Relaxed structures: Pd8Sn

In Pd8Sn, a fraction x of the Pd atoms was replaced by Pt. Every composition used one cell of 9 atoms with 8 of these sites, and the atoms and the lattice relaxed.

Pd8Sn (I4/mmm), relaxed in PBEsol (VASP):
{"group": "I4/mmm", "cell": {"a": 8.29, "c": 3.93}, "sites": [["Pd", "8h", 0.1676, 0.1676, 0.5], ["Pd", "8i", 0, 0.3348, 0], ["Sn", "2a", 0, 0, 0]]}

Pd8Sn (I4/mmm), relaxed in optPBE-vdW (VASP):
{"group": "I4/mmm", "cell": {"a": 8.456, "c": 4.019}, "sites": [["Pd", "8h", 0.1673, 0.1673, 0.5], ["Pd", "8i", 0, 0.3344, 0], ["Sn", "2a", 0, 0, 0]]}

Pd7PtSn (Fmm2), relaxed in PBEsol (VASP):
{"group": "Fmm2", "cell": {"a": 3.944, "b": 11.638, "c": 11.808}, "sites": [["Pd", "4a", 0, 0, 0.332], ["Pd", "8c", 0, 0.1672, 0.1673], ["Pd", "8c", 0, 0.1674, 0.8328], ["Pd", "8c", 0, 0.1674, 0.5], ["Pt", "4a", 0, 0, 0.6685], ["Sn", "4a", 0, 0, 0.9993]]}

Pd7PtSn (Fmm2), relaxed in optPBE-vdW (VASP):
{"group": "Fmm2", "cell": {"a": 4.035, "b": 11.843, "c": 12.06}, "sites": [["Pd", "4a", 0, 0, 0.332], ["Pd", "8c", 0, 0.1671, 0.1672], ["Pd", "8c", 0, 0.1671, 0.4999], ["Pd", "8c", 0, 0.1672, 0.8331], ["Pt", "4a", 0, 0, 0.6682], ["Sn", "4a", 0, 0, 0.9995]]}

Pd4Pt4Sn (I4/mmm), relaxed in PBEsol (VASP):
{"group": "I4/mmm", "cell": {"a": 8.3, "c": 3.981}, "sites": [["Pd", "8i", 0, 0.334, 0], ["Pt", "8h", 0.1684, 0.1684, 0.5], ["Sn", "2a", 0, 0, 0]]}

Pd4Pt4Sn (I4/mmm), relaxed in optPBE-vdW (VASP):
{"group": "I4/mmm", "cell": {"a": 8.462, "c": 4.063}, "sites": [["Pd", "8i", 0, 0.3339, 0], ["Pt", "8h", 0.1682, 0.1682, 0.5], ["Sn", "2a", 0, 0, 0]]}

PdPt7Sn (Imm2), relaxed in optPBE-vdW (VASP):
{"group": "Imm2", "cell": {"a": 4.054, "b": 8.534, "c": 8.469}, "sites": [["Pd", "2a", 0, 0, 0.3332], ["Pt", "2a", 0, 0, 0.6661], ["Pt", "4d", 0, 0.3326, 0.3329], ["Pt", "4d", 0, 0.3331, 0.6671], ["Pt", "4d", 0, 0.3343, 0.9997], ["Sn", "2a", 0, 0, 0.0014]]}

Pt8Sn (I4/mmm), relaxed in PBEsol (VASP):
{"group": "I4/mmm", "cell": {"a": 8.371, "c": 3.966}, "sites": [["Pt", "8h", 0.1668, 0.1668, 0.5], ["Pt", "8i", 0, 0.3338, 0], ["Sn", "2a", 0, 0, 0]]}

Pt8Sn (I4/mmm), relaxed in optPBE-vdW (VASP):
{"group": "I4/mmm", "cell": {"a": 8.519, "c": 4.049}, "sites": [["Pt", "8h", 0.1667, 0.1667, 0.5], ["Pt", "8i", 0, 0.3337, 0], ["Sn", "2a", 0, 0, 0]]}
